Relaxed structures: ZrTiSe4

In ZrTiSe4, one Se atom in 16 (next to 2 Ti and 1 Zr) was replaced by S, Sb or Bi. All runs used one cell of 24 atoms, in which the atoms and the lattice relaxed.

S substituting for Se (next to 2 Ti and 1 Zr) in ZrTiSe4 (P2/m), 1 in 16, relaxed in r2SCAN+D3(BJ):
24
Lattice="-6.3295 0 -6.0844 -6.3617 0 6.0697 -0.0161 7.3194 6.077" pbc="T T T"
Zr -6.303 0 -6.051
Se -5.201 1.826 -1.571
Se -8.526 0 -1.535
Se -2.173 0 -1.509
Zr -6.346 0 -0.002
Ti -9.532 1.802 0.008
Ti -3.171 1.831 -0.001
Zr -6.349 3.66 -0.005
S -10.493 0 1.343
Se -4.154 0 1.518
Se -10.503 3.65 1.507
Se -4.157 3.669 1.515
Se -7.494 1.824 1.566
Se -1.132 1.831 1.578
Se -7.478 5.488 1.57
Se -5.234 1.833 4.503
Se -11.58 5.486 4.496
Se -5.217 5.493 4.506
Se -2.212 3.647 4.567
Se -8.558 3.672 4.56
Zr -6.365 3.66 6.072
Ti -9.548 5.517 6.085
Ti -3.187 5.489 6.076
Se -7.511 5.495 7.643

S substituting for Se (next to 2 Ti and 1 Zr) in ZrTiSe4 (P2/m), 1 in 16, relaxed in rVV10:
24
Lattice="-6.3937 0 -6.1026 -6.4287 0 6.0903 -0.0175 7.3931 6.0965" pbc="T T T"
Zr -6.365 0 -6.068
Se -8.612 0 -1.564
Se -5.258 1.844 -1.604
Se -2.194 0 -1.541
Zr -6.411 0 -0.001
Ti -9.631 1.815 0.017
Ti -3.204 1.85 -0.003
Zr -6.414 3.697 -0.004
S -10.605 0 1.366
Se -4.198 0 1.549
Se -10.613 3.686 1.54
Se -4.202 3.707 1.546
Se -7.568 1.842 1.602
Se -1.142 1.849 1.611
Se -7.553 5.544 1.605
Se -5.292 1.852 4.491
Se -11.703 5.541 4.484
Se -5.275 5.549 4.492
Se -8.646 3.71 4.551
Se -2.235 3.683 4.558
Zr -6.432 3.696 6.092
Ti -3.221 5.543 6.093
Ti -9.649 5.578 6.114
Se -7.586 5.551 7.698

S substituting for Se (next to 2 Ti and 1 Zr) in ZrTiSe4 (P2/m), 1 in 16, relaxed in HSE06+D3(BJ):
24
Lattice="-6.224 0 -5.8572 -6.2524 0 5.8396 -0.0142 7.1953 5.8484" pbc="T T T"
Zr -6.199 0 -5.823
Se -5.109 1.794 -1.583
Se -8.388 0 -1.538
Se -2.14 0 -1.516
Zr -6.238 0 -0.004
Ti -9.369 1.771 0.006
Ti -3.117 1.8 -0.004
Zr -6.239 3.596 -0.007
S -10.312 0 1.355
Se -4.081 0 1.52
Se -10.323 3.59 1.509
Se -4.085 3.605 1.517
Se -7.371 1.794 1.571
Se -1.118 1.802 1.583
Se -7.356 5.394 1.575
Se -5.14 1.8 4.268
Se -8.415 3.612 4.327
Se -2.177 3.584 4.336
Se -11.378 5.395 4.259
Se -5.124 5.402 4.265
Zr -6.253 3.599 5.841
Ti -3.131 5.396 5.845
Ti -9.383 5.424 5.854
Se -7.385 5.402 7.42

Sb substituting for Se (next to 2 Ti and 1 Zr) in ZrTiSe4 (P2/m), 1 in 16, relaxed in r2SCAN+D3(BJ):
24
Lattice="-6.315 0 -5.9805 -6.4389 0 6.0623 -0.062 7.3612 6.0214" pbc="T T T"
Se -2.258 0 -1.539
Se -5.246 1.828 -1.538
Se -8.582 0 -1.439
Ti -9.559 1.866 0.017
Ti -3.192 1.864 0.028
Zr -6.388 3.671 0.029
Zr -6.366 0 0.067
Se -4.154 0 1.532
Se -1.129 1.837 1.548
Se -4.177 3.669 1.53
Se -7.495 1.844 1.611
Se -10.554 3.692 1.571
Se -7.506 5.524 1.589
Sb -10.525 0 1.847
Se -5.293 1.835 4.497
Se -8.633 3.652 4.545
Se -2.256 3.709 4.504
Se -11.67 5.526 4.538
Se -5.307 5.533 4.484
Zr -6.493 0 6.004
Ti -9.62 5.495 6.039
Ti -3.254 5.497 6.05
Zr -6.45 3.691 6.05
Se -7.557 5.517 7.632

Sb substituting for Se (next to 2 Ti and 1 Zr) in ZrTiSe4 (P2/m), 1 in 16, relaxed in rVV10:
24
Lattice="-6.3954 0 -6.0666 -6.4874 0 6.1142 -0.046 7.4417 6.0904" pbc="T T T"
Se -2.274 0 -1.566
Se -5.297 1.848 -1.579
Se -8.663 0 -1.497
Ti -9.656 1.894 -0.025
Ti -3.225 1.883 0.027
Zr -6.451 3.711 0.015
Zr -6.433 0 0.056
Se -4.202 0 1.559
Se -7.577 1.866 1.622
Se -1.134 1.855 1.582
Se -10.664 3.728 1.577
Se -4.222 3.714 1.553
Se -7.576 5.587 1.606
Sb -10.639 0 1.845
Se -5.332 1.859 4.512
Se -2.257 3.75 4.534
Se -11.773 5.582 4.536
Se -5.343 5.594 4.512
Se -8.699 3.692 4.558
Zr -6.545 0 6.045
Zr -6.497 3.731 6.106
Ti -9.702 5.548 6.066
Ti -3.27 5.559 6.118
Se -7.623 5.576 7.713

Sb substituting for Se (next to 2 Ti and 1 Zr) in ZrTiSe4 (P2/m), 1 in 16, relaxed in HSE06+D3(BJ):
24
Lattice="-6.2083 0 -5.7795 -6.311 0 5.8384 -0.0514 7.2248 5.8089" pbc="T T T"
Se -5.142 1.791 -1.553
Se -8.419 0 -1.463
Se -2.225 0 -1.543
Ti -9.382 1.835 -0.003
Ti -3.135 1.828 0.031
Zr -6.274 3.605 0.018
Zr -6.254 0 0.06
Se -4.075 0 1.535
Se -4.1 3.603 1.527
Se -7.364 1.813 1.609
Se -1.113 1.8 1.557
Se -10.36 3.622 1.557
Se -7.373 5.425 1.586
Sb -10.332 0 1.809
Se -5.18 1.805 4.26
Se -8.465 3.58 4.31
Se -2.206 3.645 4.281
Se -11.44 5.42 4.29
Se -5.193 5.434 4.256
Zr -6.353 0 5.782
Zr -6.325 3.62 5.827
Ti -9.433 5.389 5.806
Ti -3.186 5.396 5.84
Se -7.416 5.412 7.418

Bi substituting for Se (next to 2 Ti and 1 Zr) in ZrTiSe4 (P2/m), 1 in 16, relaxed in r2SCAN+D3(BJ):
24
Lattice="-6.3278 0 -6.0853 -6.4011 0 6.1129 -0.0367 7.3604 6.0991" pbc="T T T"
Se -5.231 1.83 -1.553
Se -8.565 0 -1.489
Se -2.246 0 -1.542
Ti -9.533 1.895 -0.078
Zr -6.355 0 0.047
Ti -3.188 1.861 0.025
Zr -6.373 3.671 0.011
Se -4.155 0 1.529
Se -10.535 3.682 1.533
Se -4.171 3.679 1.519
Se -7.507 1.839 1.576
Se -1.111 1.828 1.554
Se -7.476 5.533 1.568
Bi -10.506 0 1.907
Se -5.259 1.842 4.533
Se -11.624 5.519 4.547
Se -5.268 5.53 4.546
Se -8.578 3.633 4.573
Se -2.213 3.727 4.56
Zr -6.473 0 6.024
Ti -9.57 5.465 6.021
Zr -6.409 3.689 6.11
Ti -3.224 5.499 6.124
Se -7.544 5.522 7.675

Bi substituting for Se (next to 2 Ti and 1 Zr) in ZrTiSe4 (P2/m), 1 in 16, relaxed in rVV10:
24
Lattice="-6.4091 0 -6.1759 -6.4406 0 6.1593 -0.0157 7.4342 6.1676" pbc="T T T"
Se -8.646 0 -1.553
Se -2.263 0 -1.573
Se -5.279 1.848 -1.6
Ti -9.616 1.936 -0.136
Zr -6.42 0 0.028
Ti -3.218 1.869 0.023
Zr -6.426 3.711 -0.005
Se -10.638 3.714 1.534
Se -4.214 3.721 1.542
Se -4.207 0 1.558
Se -1.115 1.845 1.59
Se -7.592 1.858 1.581
Se -7.54 5.59 1.582
Bi -10.618 0 1.911
Se -5.288 1.863 4.542
Se -11.712 5.571 4.534
Se -8.63 3.666 4.576
Se -2.206 3.769 4.585
Se -5.295 5.586 4.568
Ti -9.631 5.498 6.031
Zr -6.518 0 6.057
Zr -6.442 3.723 6.162
Ti -3.234 5.566 6.19
Se -7.608 5.576 7.749

Bi substituting for Se (next to 2 Ti and 1 Zr) in ZrTiSe4 (P2/m), 1 in 16, relaxed in HSE06+D3(BJ):
24
Lattice="-6.2162 0 -5.8595 -6.2938 0 5.8918 -0.0388 7.2259 5.8756" pbc="T T T"
Se -5.138 1.796 -1.552
Se -8.408 0 -1.497
Se -2.213 0 -1.539
Ti -9.37 1.858 -0.07
Ti -3.133 1.829 0.035
Zr -6.27 3.607 0.013
Zr -6.251 0 0.054
Se -4.077 0 1.539
Se -10.35 3.615 1.54
Se -4.095 3.611 1.524
Se -7.374 1.811 1.592
Se -1.101 1.792 1.565
Se -7.356 5.433 1.581
Bi -10.329 0 1.863
Se -5.168 1.811 4.299
Se -8.436 3.563 4.346
Se -2.181 3.663 4.33
Se -11.423 5.415 4.315
Se -5.176 5.429 4.323
Zr -6.354 0 5.811
Ti -9.408 5.367 5.806
Zr -6.309 3.619 5.889
Ti -3.172 5.397 5.911
Se -7.413 5.415 7.468
